Relaxed structures from a DFT study of Co on B's site in BN (F-43m)

They can include metastable forms, forms that only their symmetry keeps from distorting, and reference structures, such as a clean host or a free molecule. Many lattices were held, and may come from another functional.

A supercell with the defect (31 B, 1 Co and 32 N atoms, charge -1, net moment 3 μB), relaxed in r2SCAN:
64
Lattice="0 7.2267 0 -7.2267 0 0 0 0 7.2267" pbc="T T T"
B -5.399 1.828 0.028
B -1.826 5.401 0.028
N -2.713 0.9 0.902
N -4.494 2.733 0.906
N -0.902 2.711 0.902
N -6.326 4.514 0.902
N -2.735 4.492 0.906
N -4.516 6.324 0.902
N -6.186 1.041 1.043
N -1.043 6.184 1.043
B -5.399 0.03 1.826
B -7.197 1.828 1.826
B -3.606 1.809 1.807
B -5.418 3.621 1.807
B -1.807 3.608 1.807
B -3.619 5.42 1.807
B -0.028 5.401 1.826
B -1.826 7.199 1.826
N -4.494 0.905 2.735
N -0.902 0.9 2.713
N -6.322 2.733 2.735
N -2.71 2.708 2.71
N -4.518 4.516 2.71
N -0.906 4.492 2.735
N -6.326 6.324 2.713
N -2.735 6.32 2.735
B -7.226 0.001 3.612
B -3.612 0.001 3.612
B -5.418 1.809 3.619
B -1.807 1.809 3.606
B -7.226 3.614 3.612
B -3.612 3.614 3.612
B -5.418 5.42 3.606
B -1.807 5.42 3.619
N -6.326 0.9 4.516
N -2.735 0.905 4.494
N -4.518 2.708 4.518
N -0.906 2.733 4.494
N -6.322 4.492 4.494
N -2.71 4.516 4.518
N -4.494 6.32 4.494
N -0.902 6.324 4.516
B -1.826 0.03 5.399
B -3.619 1.809 5.418
B -0.028 1.828 5.399
B -5.418 3.608 5.418
B -1.807 3.621 5.418
B -7.197 5.401 5.399
B -3.606 5.42 5.418
B -5.399 7.199 5.399
N -1.043 1.041 6.186
N -6.186 6.184 6.186
N -4.516 0.9 6.326
N -6.326 2.711 6.326
N -2.735 2.733 6.322
N -4.494 4.492 6.322
N -0.902 4.514 6.326
N -2.713 6.324 6.326
Co -7.226 0.001 7.226
B -3.612 0.001 7.226
B -1.826 1.828 7.197
B -7.226 3.614 7.226
B -3.612 3.614 7.226
B -5.399 5.401 7.197

A supercell with the defect (107 B, 1 Co and 108 N atoms, charge -1, net moment 3 μB), relaxed in r2SCAN:
216
Lattice="0 10.84 0 -10.84 0 0 0 0 10.84" pbc="T T T"
B -7.229 0 0
B -3.611 0 0
Co 0 0 0
B -9.009 1.831 0.031
B -5.42 1.808 0
B -7.215 3.626 0.005
B 0 3.611 0
B -9.032 5.42 0
B -5.42 5.42 0
B -1.808 5.42 0
B -3.625 7.215 0.005
B 0 7.229 0
B -5.42 9.032 0
B -1.83 9.01 0.031
N -6.32 0.906 0.906
N -2.715 0.901 0.901
N -8.095 2.745 0.91
N -4.519 2.713 0.904
N -0.901 2.715 0.901
N -9.934 4.52 0.906
N -6.316 4.524 0.905
N -2.714 4.519 0.904
N -8.127 6.321 0.904
N -4.525 6.315 0.905
N -0.906 6.32 0.906
N -9.939 8.125 0.901
N -6.321 8.127 0.904
N -2.745 8.095 0.91
N -8.125 9.939 0.901
N -4.52 9.934 0.906
N -9.793 1.047 1.047
N -1.047 9.793 1.047
B -9.009 0.031 1.83
B -5.42 0 1.808
B -10.809 1.831 1.83
B -7.215 1.816 1.815
B -3.611 1.803 1.803
B -9.024 3.625 1.815
B -5.417 3.616 1.808
B -1.803 3.611 1.803
B -7.224 5.423 1.808
B -3.615 5.417 1.808
B 0 5.42 1.808
B -9.037 7.229 1.803
B -5.423 7.225 1.808
B -1.815 7.215 1.815
B -7.229 9.037 1.803
B -3.625 9.025 1.815
B -0.031 9.01 1.83
B -1.83 10.809 1.83
N -8.095 0.91 2.745
N -4.519 0.904 2.714
N -0.901 0.901 2.715
N -9.93 2.745 2.745
N -6.315 2.716 2.717
N -2.709 2.709 2.709
N -8.124 4.525 2.717
N -4.516 4.516 2.712
N -0.904 4.519 2.714
N -9.936 6.321 2.714
N -6.324 6.324 2.712
N -2.717 6.315 2.717
N -8.131 8.131 2.709
N -4.525 8.123 2.717
N -0.91 8.095 2.745
N -9.939 9.939 2.715
N -6.321 9.936 2.714
N -2.745 9.93 2.745
B -7.214 0.005 3.625
B 0 0 3.611
B -9.024 1.816 3.625
B -5.417 1.808 3.615
B -1.803 1.803 3.611
B -10.835 3.626 3.625
B -7.223 3.617 3.617
B -3.612 3.612 3.612
B -9.032 5.423 3.615
B -5.42 5.42 3.614
B -1.808 5.417 3.615
B -7.228 7.228 3.612
B -3.617 7.223 3.617
B -0.005 7.215 3.625
B -9.037 9.037 3.611
B -5.423 9.032 3.615
B -1.815 9.025 3.625
B -3.625 10.835 3.625
N -9.934 0.906 4.52
N -6.316 0.905 4.525
N -2.714 0.904 4.519
N -8.124 2.716 4.525
N -4.516 2.712 4.516
N -0.904 2.713 4.519
N -9.935 4.524 4.525
N -6.322 4.518 4.519
N -2.712 4.516 4.516
N -8.128 6.324 4.516
N -4.519 6.321 4.519
N -0.905 6.315 4.525
N -9.936 8.126 4.519
N -6.324 8.128 4.516
N -2.717 8.123 4.525
N -8.127 9.936 4.519
N -4.525 9.935 4.525
N -0.906 9.934 4.52
B -9.032 0 5.42
B -5.42 0 5.42
B -1.808 0 5.42
B -7.224 1.808 5.423
B -3.615 1.808 5.417
B 0 1.808 5.42
B -9.032 3.616 5.423
B -5.42 3.614 5.42
B -1.808 3.616 5.417
B -7.226 5.42 5.42
B -3.614 5.42 5.42
B 0 5.42 5.42
B -9.032 7.225 5.417
B -5.42 7.226 5.42
B -1.808 7.225 5.423
B -7.224 9.032 5.417
B -3.615 9.032 5.423
B 0 9.032 5.42
N -8.127 0.904 6.321
N -4.525 0.905 6.316
N -0.906 0.906 6.32
N -9.936 2.713 6.321
N -6.324 2.712 6.324
N -2.717 2.716 6.315
N -8.128 4.516 6.324
N -4.519 4.518 6.322
N -0.905 4.524 6.316
N -9.935 6.315 6.316
N -6.322 6.321 6.322
N -2.712 6.324 6.324
N -8.124 8.123 6.315
N -4.516 8.128 6.324
N -0.904 8.127 6.321
N -9.934 9.934 6.32
N -6.316 9.935 6.316
N -2.714 9.936 6.321
B -3.625 0.005 7.214
B 0 0 7.229
B -9.037 1.803 7.229
B -5.423 1.808 7.224
B -1.815 1.816 7.215
B -7.228 3.612 7.228
B -3.617 3.617 7.223
B -0.005 3.626 7.215
B -9.032 5.417 7.224
B -5.42 5.42 7.226
B -1.808 5.423 7.224
B -10.835 7.215 7.214
B -7.223 7.223 7.223
B -3.612 7.228 7.228
B -9.024 9.025 7.215
B -5.417 9.032 7.224
B -1.803 9.037 7.229
B -7.215 10.835 7.215
N -9.939 0.901 8.125
N -6.321 0.904 8.127
N -2.745 0.91 8.095
N -8.131 2.709 8.131
N -4.525 2.716 8.124
N -0.91 2.745 8.095
N -9.936 4.519 8.127
N -6.324 4.516 8.128
N -2.717 4.525 8.124
N -8.124 6.315 8.124
N -4.516 6.324 8.128
N -0.904 6.321 8.127
N -9.93 8.095 8.095
N -6.315 8.123 8.124
N -2.709 8.131 8.131
N -8.095 9.93 8.095
N -4.519 9.936 8.127
N -0.901 9.939 8.125
B -5.42 0 9.032
B -1.83 0.031 9.009
B -7.229 1.803 9.037
B -3.625 1.816 9.024
B -0.031 1.831 9.009
B -9.037 3.611 9.037
B -5.423 3.616 9.032
B -1.815 3.625 9.024
B -7.224 5.417 9.032
B -3.615 5.423 9.032
B 0 5.42 9.032
B -9.024 7.215 9.024
B -5.417 7.225 9.032
B -1.803 7.229 9.037
B -10.809 9.01 9.009
B -7.215 9.025 9.024
B -3.611 9.037 9.037
B -9.009 10.809 9.009
N -1.046 1.047 9.793
N -9.793 9.794 9.793
N -8.125 0.901 9.939
N -4.52 0.906 9.934
N -9.939 2.715 9.939
N -6.321 2.713 9.936
N -2.745 2.745 9.93
N -8.127 4.519 9.936
N -4.525 4.524 9.935
N -0.906 4.52 9.934
N -9.934 6.32 9.934
N -6.316 6.315 9.935
N -2.714 6.321 9.936
N -8.095 8.095 9.93
N -4.519 8.126 9.936
N -0.901 8.125 9.939
N -6.32 9.934 9.934
N -2.715 9.939 9.939
B -1.83 1.831 10.809
B -3.625 3.626 10.835
B -7.214 7.215 10.835
B -9.009 9.01 10.809

A supercell with the defect (31 B, 1 Co and 32 N atoms, charge -1, net moment 3 μB), relaxed in HSE06 with r2SCAN's correction to the forces for the k-mesh:
64
Lattice="0 7.1949 0 -7.1949 0 0 0 0 7.1949" pbc="T T T"
Co 0.001 0.001 -0.001
B -5.373 1.822 0.028
B -1.82 5.375 0.028
N -2.7 0.897 0.899
N -4.474 2.721 0.902
N -0.899 2.698 0.899
N -6.298 4.495 0.899
N -2.723 4.472 0.903
N -4.497 6.296 0.899
N -6.156 1.039 1.041
N -1.042 6.153 1.042
B -5.373 0.03 1.82
B -7.165 1.822 1.82
B -3.59 1.801 1.799
B -5.394 3.605 1.799
B -1.799 3.592 1.799
B -3.603 5.396 1.799
B -0.028 5.375 1.82
B -1.82 7.167 1.82
N -4.474 0.9 2.723
N -0.899 0.897 2.7
N -6.294 2.721 2.723
N -2.699 2.697 2.699
N -4.498 4.496 2.699
N -0.903 4.472 2.723
N -6.298 6.296 2.7
N -2.723 6.292 2.723
B -7.194 0.001 3.597
B -3.597 0.001 3.597
B -5.394 1.801 3.603
B -1.799 1.801 3.59
B -7.194 3.598 3.597
B -3.596 3.598 3.596
B -5.394 5.396 3.59
B -1.799 5.396 3.603
N -6.298 0.897 4.496
N -2.723 0.9 4.474
N -4.498 2.697 4.498
N -0.902 2.721 4.474
N -6.294 4.472 4.474
N -2.699 4.496 4.498
N -4.474 6.292 4.474
N -0.899 6.296 4.497
B -1.82 0.03 5.373
B -3.603 1.801 5.394
B -0.028 1.822 5.373
B -5.394 3.592 5.394
B -1.799 3.605 5.394
B -7.165 5.375 5.373
B -3.59 5.396 5.394
B -5.373 7.167 5.373
N -1.041 1.039 6.156
N -6.156 6.154 6.156
N -4.496 0.897 6.298
N -6.298 2.699 6.298
N -2.723 2.721 6.294
N -4.474 4.472 6.294
N -0.899 4.495 6.298
N -2.7 6.296 6.298
B -3.597 0.001 7.194
B -1.82 1.822 7.165
B -7.194 3.598 7.194
B -3.597 3.598 7.194
B -5.373 5.375 7.165

A supercell with the defect (31 B, 1 Co and 32 N atoms, charge -1, net moment 3 μB), relaxed in PBEsol with r2SCAN's correction to the forces for the k-mesh:
64
Lattice="0 7.2134 0 -7.2134 0 0 0 0 7.2134" pbc="T T T"
B -5.39 1.823 0.023
B -1.821 5.392 0.023
N -2.708 0.899 0.901
N -4.487 2.726 0.905
N -0.901 2.706 0.901
N -6.314 4.505 0.901
N -2.728 4.485 0.905
N -4.507 6.312 0.901
N -6.178 1.035 1.037
N -1.037 6.176 1.037
B -5.39 0.025 1.821
B -7.189 1.823 1.821
B -3.601 1.805 1.803
B -5.408 3.613 1.803
B -1.803 3.603 1.803
B -3.611 5.41 1.803
B -0.023 5.392 1.821
B -1.821 7.191 1.821
N -4.487 0.903 2.728
N -0.901 0.899 2.708
N -6.311 2.726 2.728
N -2.706 2.704 2.706
N -4.51 4.508 2.706
N -0.905 4.485 2.728
N -6.314 6.312 2.708
N -2.728 6.309 2.728
B -7.212 0.001 3.606
B -3.606 0.001 3.606
B -5.408 1.805 3.611
B -1.803 1.805 3.601
B -7.212 3.608 3.606
B -3.606 3.608 3.606
B -5.408 5.41 3.601
B -1.803 5.41 3.611
N -6.314 0.899 4.507
N -2.728 0.903 4.487
N -4.51 2.704 4.51
N -0.905 2.726 4.487
N -6.311 4.485 4.487
N -2.706 4.508 4.51
N -4.487 6.309 4.487
N -0.901 6.312 4.507
B -1.821 0.025 5.39
B -3.611 1.805 5.408
B -0.023 1.823 5.39
B -5.408 3.603 5.408
B -1.803 3.613 5.408
B -7.189 5.392 5.39
B -3.601 5.41 5.408
B -5.39 7.191 5.39
N -1.037 1.035 6.178
N -6.178 6.176 6.178
N -4.507 0.899 6.314
N -6.314 2.706 6.314
N -2.728 2.726 6.311
N -4.487 4.485 6.311
N -0.901 4.505 6.314
N -2.708 6.312 6.314
Co -7.212 0.001 7.212
B -3.606 0.001 7.212
B -1.821 1.823 7.189
B -7.212 3.608 7.212
B -3.606 3.608 7.212
B -5.39 5.392 7.189
